Relaxed structures: SnGe

In SnGe, every Sn atom was replaced by Si, Ta or Pb. Each began in the structure of SnGe, and the atoms and the lattice relaxed within its symmetry.

SnGe (P3m1), relaxed in PBEsol:
{"group": "P3m1", "cell": {"a": 4.31, "c": 14.203}, "sites": [["Ge", "1a", 0, 0, 0.2847], ["Ge", "1a", 0, 0, 0.7845], ["Ge", "1a", 0, 0, 0.9588], ["Ge", "1b", "1/3", "2/3", 0.5346], ["Sn", "1a", 0, 0, 0.4719], ["Sn", "1b", "1/3", "2/3", 0.022], ["Sn", "1b", "1/3", "2/3", 0.2219], ["Sn", "1b", "1/3", "2/3", 0.7215]]}

SnGe (P3m1), relaxed in HSE06:
{"group": "P3m1", "cell": {"a": 4.317, "c": 14.251}, "sites": [["Ge", "1a", 0, 0, 0.2848], ["Ge", "1a", 0, 0, 0.7845], ["Ge", "1a", 0, 0, 0.9588], ["Ge", "1b", "1/3", "2/3", 0.5346], ["Sn", "1a", 0, 0, 0.4718], ["Sn", "1b", "1/3", "2/3", 0.0221], ["Sn", "1b", "1/3", "2/3", 0.2219], ["Sn", "1b", "1/3", "2/3", 0.7214]]}

SiGe (P3m1), relaxed in PBEsol:
{"group": "P3m1", "cell": {"a": 3.903, "c": 12.882}, "sites": [["Ge", "1a", 0, 0, 0.2807], ["Ge", "1a", 0, 0, 0.7802], ["Ge", "1a", 0, 0, 0.9714], ["Ge", "1b", "1/3", "2/3", 0.5306], ["Si", "1a", 0, 0, 0.4677], ["Si", "1b", "1/3", "2/3", 0.0342], ["Si", "1b", "1/3", "2/3", 0.2174], ["Si", "1b", "1/3", "2/3", 0.7178]]}

SiGe (P3m1), relaxed in HSE06:
{"group": "P3m1", "cell": {"a": 3.911, "c": 12.909}, "sites": [["Ge", "1a", 0, 0, 0.2806], ["Ge", "1a", 0, 0, 0.7802], ["Ge", "1a", 0, 0, 0.9715], ["Ge", "1b", "1/3", "2/3", 0.5306], ["Si", "1a", 0, 0, 0.4677], ["Si", "1b", "1/3", "2/3", 0.0342], ["Si", "1b", "1/3", "2/3", 0.2174], ["Si", "1b", "1/3", "2/3", 0.7178]]}

TaGe (P3m1), relaxed in PBEsol (doubtful):
{"group": "P3m1", "cell": {"a": 3.251, "c": 15.055}, "sites": [["Ge", "1a", 0, 0, 0.0695], ["Ge", "1a", 0, 0, 0.3162], ["Ge", "1a", 0, 0, 0.8166], ["Ge", "1b", "1/3", "2/3", 0.4234], ["Ta", "1a", 0, 0, 0.5495], ["Ta", "1b", "1/3", "2/3", 0.1958], ["Ta", "1b", "1/3", "2/3", 0.6851], ["Ta", "1b", "1/3", "2/3", 0.9439]]}

TaGe (P3m1), relaxed in r2SCAN (doubtful: it relaxed to a cell whose proportions differ from the given one's by over 8%):
{"group": "P3m1", "cell": {"a": 3.405, "c": 14.178}, "sites": [["Ge", "1a", 0, 0, 0.0709], ["Ge", "1a", 0, 0, 0.3171], ["Ge", "1a", 0, 0, 0.8181], ["Ge", "1b", "1/3", "2/3", 0.4185], ["Ta", "1a", 0, 0, 0.5462], ["Ta", "1b", "1/3", "2/3", 0.1959], ["Ta", "1b", "1/3", "2/3", 0.6874], ["Ta", "1b", "1/3", "2/3", 0.9459]]}

TaGe (P3m1), relaxed in HSE06:
{"group": "P3m1", "cell": {"a": 3.332, "c": 14.634}, "sites": [["Ge", "1a", 0, 0, 0.0715], ["Ge", "1a", 0, 0, 0.3174], ["Ge", "1a", 0, 0, 0.8173], ["Ge", "1b", "1/3", "2/3", 0.4192], ["Ta", "1a", 0, 0, 0.546], ["Ta", "1b", "1/3", "2/3", 0.1986], ["Ta", "1b", "1/3", "2/3", 0.6838], ["Ta", "1b", "1/3", "2/3", 0.9461]]}

PbGe (P3m1), relaxed in PBEsol:
{"group": "P3m1", "cell": {"a": 4.447, "c": 14.715}, "sites": [["Ge", "1a", 0, 0, 0.2857], ["Ge", "1a", 0, 0, 0.7867], ["Ge", "1a", 0, 0, 0.9545], ["Ge", "1b", "1/3", "2/3", 0.536], ["Pb", "1a", 0, 0, 0.4728], ["Pb", "1b", "1/3", "2/3", 0.0193], ["Pb", "1b", "1/3", "2/3", 0.2231], ["Pb", "1b", "1/3", "2/3", 0.7219]]}

PbGe (P3m1), relaxed in r2SCAN:
{"group": "P3m1", "cell": {"a": 4.465, "c": 14.76}, "sites": [["Ge", "1a", 0, 0, 0.2857], ["Ge", "1a", 0, 0, 0.7867], ["Ge", "1a", 0, 0, 0.9542], ["Ge", "1b", "1/3", "2/3", 0.536], ["Pb", "1a", 0, 0, 0.4731], ["Pb", "1b", "1/3", "2/3", 0.019], ["Pb", "1b", "1/3", "2/3", 0.2232], ["Pb", "1b", "1/3", "2/3", 0.7221]]}

PbGe (P3m1), relaxed in HSE06:
{"group": "P3m1", "cell": {"a": 4.464, "c": 14.688}, "sites": [["Ge", "1a", 0, 0, 0.2854], ["Ge", "1a", 0, 0, 0.786], ["Ge", "1a", 0, 0, 0.9554], ["Ge", "1b", "1/3", "2/3", 0.5355], ["Pb", "1a", 0, 0, 0.4731], ["Pb", "1b", "1/3", "2/3", 0.0191], ["Pb", "1b", "1/3", "2/3", 0.2231], ["Pb", "1b", "1/3", "2/3", 0.7224]]}

PbGe (P3m1), held on the lattice of SnGe, relaxed in PBEsol:
{"group": "P3m1", "cell": {"a": 4.316, "c": 14.177}, "sites": [["Ge", "1a", 0, 0, 0.2852], ["Ge", "1a", 0, 0, 0.7862], ["Ge", "1a", 0, 0, 0.9558], ["Ge", "1b", "1/3", "2/3", 0.5354], ["Pb", "1a", 0, 0, 0.4726], ["Pb", "1b", "1/3", "2/3", 0.02], ["Pb", "1b", "1/3", "2/3", 0.2229], ["Pb", "1b", "1/3", "2/3", 0.7219]]}

PbGe (P3m1), held on the lattice of SnGe, relaxed in r2SCAN:
{"group": "P3m1", "cell": {"a": 4.321, "c": 14.249}, "sites": [["Ge", "1a", 0, 0, 0.2855], ["Ge", "1a", 0, 0, 0.7863], ["Ge", "1a", 0, 0, 0.9554], ["Ge", "1b", "1/3", "2/3", 0.5356], ["Pb", "1a", 0, 0, 0.4726], ["Pb", "1b", "1/3", "2/3", 0.0198], ["Pb", "1b", "1/3", "2/3", 0.2227], ["Pb", "1b", "1/3", "2/3", 0.722]]}

PbGe (P3m1), held on the lattice of SnGe, relaxed in HSE06:
{"group": "P3m1", "cell": {"a": 4.32, "c": 14.248}, "sites": [["Ge", "1a", 0, 0, 0.2853], ["Ge", "1a", 0, 0, 0.7859], ["Ge", "1a", 0, 0, 0.9561], ["Ge", "1b", "1/3", "2/3", 0.5355], ["Pb", "1a", 0, 0, 0.4726], ["Pb", "1b", "1/3", "2/3", 0.02], ["Pb", "1b", "1/3", "2/3", 0.2225], ["Pb", "1b", "1/3", "2/3", 0.7221]]}
